Relaxed structures: TaCu3

In TaCu3, every Cu atom was replaced by Al, Pt or Au. Each began in the structure of TaCu3, and the atoms and the lattice relaxed within its symmetry.

TaCu3 (Fm-3m), relaxed in PBEsol+SOC (our DFT code):
{"group": "Fm-3m", "cell": {"a": 5.904}, "sites": [["Cu", "4b", 0, 0, 0.5], ["Cu", "8c", 0.25, 0.25, 0.25], ["Ta", "4a", 0, 0, 0]]}

TaCu3 (Fm-3m), relaxed in HISS (our DFT code):
{"group": "Fm-3m", "cell": {"a": 5.941}, "sites": [["Cu", "4b", 0, 0, 0.5], ["Cu", "8c", 0.25, 0.25, 0.25], ["Ta", "4a", 0, 0, 0]]}

TaAl3 (Fm-3m), unstable to distortion according to a learned potential, relaxed in r2SCAN (our DFT code):
{"group": "Fm-3m", "cell": {"a": 6.362}, "sites": [["Al", "4b", 0, 0, 0.5], ["Al", "8c", 0.25, 0.25, 0.25], ["Ta", "4a", 0, 0, 0]]}

TaAl3 (Fm-3m), unstable to distortion according to a learned potential, relaxed in PBEsol (GPAW):
{"group": "Fm-3m", "cell": {"a": 6.368}, "sites": [["Al", "4b", 0, 0, 0.5], ["Al", "8c", 0.25, 0.25, 0.25], ["Ta", "4a", 0, 0, 0]]}

TaAl3 (Fm-3m), unstable to distortion according to a learned potential, relaxed in PBEsol+SOC (our DFT code):
{"group": "Fm-3m", "cell": {"a": 6.359}, "sites": [["Al", "4b", 0, 0, 0.5], ["Al", "8c", 0.25, 0.25, 0.25], ["Ta", "4a", 0, 0, 0]]}

TaAl3 (Fm-3m), unstable to distortion according to a learned potential, relaxed in r2SCAN+SOC (our DFT code):
{"group": "Fm-3m", "cell": {"a": 6.362}, "sites": [["Al", "4b", 0, 0, 0.5], ["Al", "8c", 0.25, 0.25, 0.25], ["Ta", "4a", 0, 0, 0]]}

TaAl3 (Fm-3m), unstable to distortion according to a learned potential, relaxed in HISS (our DFT code):
{"group": "Fm-3m", "cell": {"a": 6.366}, "sites": [["Al", "4b", 0, 0, 0.5], ["Al", "8c", 0.25, 0.25, 0.25], ["Ta", "4a", 0, 0, 0]]}

TaAl3 (Fm-3m), unstable to distortion according to a learned potential, relaxed in HSE06 (our DFT code):
{"group": "Fm-3m", "cell": {"a": 6.384}, "sites": [["Al", "4b", 0, 0, 0.5], ["Al", "8c", 0.25, 0.25, 0.25], ["Ta", "4a", 0, 0, 0]]}

TaPt3 (Fm-3m), unstable to distortion according to a learned potential, relaxed in PBEsol (GPAW):
{"group": "Fm-3m", "cell": {"a": 6.312}, "sites": [["Pt", "4b", 0, 0, 0.5], ["Pt", "8c", 0.25, 0.25, 0.25], ["Ta", "4a", 0, 0, 0]]}

TaPt3 (Fm-3m), unstable to distortion according to a learned potential, relaxed in PBEsol+SOC (our DFT code):
{"group": "Fm-3m", "cell": {"a": 6.306}, "sites": [["Pt", "4b", 0, 0, 0.5], ["Pt", "8c", 0.25, 0.25, 0.25], ["Ta", "4a", 0, 0, 0]]}

TaPt3 (Fm-3m), unstable to distortion according to a learned potential, relaxed in r2SCAN+SOC (our DFT code):
{"group": "Fm-3m", "cell": {"a": 6.335}, "sites": [["Pt", "4b", 0, 0, 0.5], ["Pt", "8c", 0.25, 0.25, 0.25], ["Ta", "4a", 0, 0, 0]]}

TaPt3 (Fm-3m), unstable to distortion according to a learned potential, relaxed in HISS (our DFT code):
{"group": "Fm-3m", "cell": {"a": 6.309}, "sites": [["Pt", "4b", 0, 0, 0.5], ["Pt", "8c", 0.25, 0.25, 0.25], ["Ta", "4a", 0, 0, 0]]}

TaPt3 (Fm-3m), unstable to distortion according to a learned potential, relaxed in HSE06 (our DFT code):
{"group": "Fm-3m", "cell": {"a": 6.326}, "sites": [["Pt", "4b", 0, 0, 0.5], ["Pt", "8c", 0.25, 0.25, 0.25], ["Ta", "4a", 0, 0, 0]]}

TaAu3 (Fm-3m), unstable to distortion according to a learned potential, relaxed in r2SCAN (our DFT code):
{"group": "Fm-3m", "cell": {"a": 6.515}, "sites": [["Au", "4b", 0, 0, 0.5], ["Au", "8c", 0.25, 0.25, 0.25], ["Ta", "4a", 0, 0, 0]]}

TaAu3 (Fm-3m), unstable to distortion according to a learned potential, relaxed in PBEsol (GPAW):
{"group": "Fm-3m", "cell": {"a": 6.496}, "sites": [["Au", "4b", 0, 0, 0.5], ["Au", "8c", 0.25, 0.25, 0.25], ["Ta", "4a", 0, 0, 0]]}

TaAu3 (Fm-3m), unstable to distortion according to a learned potential, relaxed in PBEsol+SOC (our DFT code):
{"group": "Fm-3m", "cell": {"a": 6.461}, "sites": [["Au", "4b", 0, 0, 0.5], ["Au", "8c", 0.25, 0.25, 0.25], ["Ta", "4a", 0, 0, 0]]}

TaAu3 (Fm-3m), unstable to distortion according to a learned potential, relaxed in r2SCAN+SOC (our DFT code):
{"group": "Fm-3m", "cell": {"a": 6.501}, "sites": [["Au", "4b", 0, 0, 0.5], ["Au", "8c", 0.25, 0.25, 0.25], ["Ta", "4a", 0, 0, 0]]}

TaAu3 (Fm-3m), unstable to distortion according to a learned potential, relaxed in HISS (our DFT code):
{"group": "Fm-3m", "cell": {"a": 6.491}, "sites": [["Au", "4b", 0, 0, 0.5], ["Au", "8c", 0.25, 0.25, 0.25], ["Ta", "4a", 0, 0, 0]]}

TaAu3 (Fm-3m), unstable to distortion according to a learned potential, relaxed in HSE06 (our DFT code):
{"group": "Fm-3m", "cell": {"a": 6.508}, "sites": [["Au", "4b", 0, 0, 0.5], ["Au", "8c", 0.25, 0.25, 0.25], ["Ta", "4a", 0, 0, 0]]}

TaPt3 (Fm-3m), held on the lattice of TaCu3, relaxed in r2SCAN (our DFT code):
{"group": "Fm-3m", "cell": {"a": 5.927}, "sites": [["Pt", "4b", 0, 0, 0.5], ["Pt", "8c", 0.25, 0.25, 0.25], ["Ta", "4a", 0, 0, 0]]}

TaPt3 (Fm-3m), held on the lattice of TaCu3, relaxed in PBEsol (GPAW):
{"group": "Fm-3m", "cell": {"a": 5.921}, "sites": [["Pt", "4b", 0, 0, 0.5], ["Pt", "8c", 0.25, 0.25, 0.25], ["Ta", "4a", 0, 0, 0]]}

TaPt3 (Fm-3m), held on the lattice of TaCu3, relaxed in PBEsol+SOC (our DFT code):
{"group": "Fm-3m", "cell": {"a": 5.904}, "sites": [["Pt", "4b", 0, 0, 0.5], ["Pt", "8c", 0.25, 0.25, 0.25], ["Ta", "4a", 0, 0, 0]]}

TaPt3 (Fm-3m), held on the lattice of TaCu3, relaxed in r2SCAN+SOC (our DFT code):
{"group": "Fm-3m", "cell": {"a": 5.926}, "sites": [["Pt", "4b", 0, 0, 0.5], ["Pt", "8c", 0.25, 0.25, 0.25], ["Ta", "4a", 0, 0, 0]]}

TaPt3 (Fm-3m), held on the lattice of TaCu3, relaxed in HISS (our DFT code):
{"group": "Fm-3m", "cell": {"a": 5.941}, "sites": [["Pt", "4b", 0, 0, 0.5], ["Pt", "8c", 0.25, 0.25, 0.25], ["Ta", "4a", 0, 0, 0]]}

TaPt3 (Fm-3m), held on the lattice of TaCu3, relaxed in HSE06 (our DFT code):
{"group": "Fm-3m", "cell": {"a": 5.96}, "sites": [["Pt", "4b", 0, 0, 0.5], ["Pt", "8c", 0.25, 0.25, 0.25], ["Ta", "4a", 0, 0, 0]]}
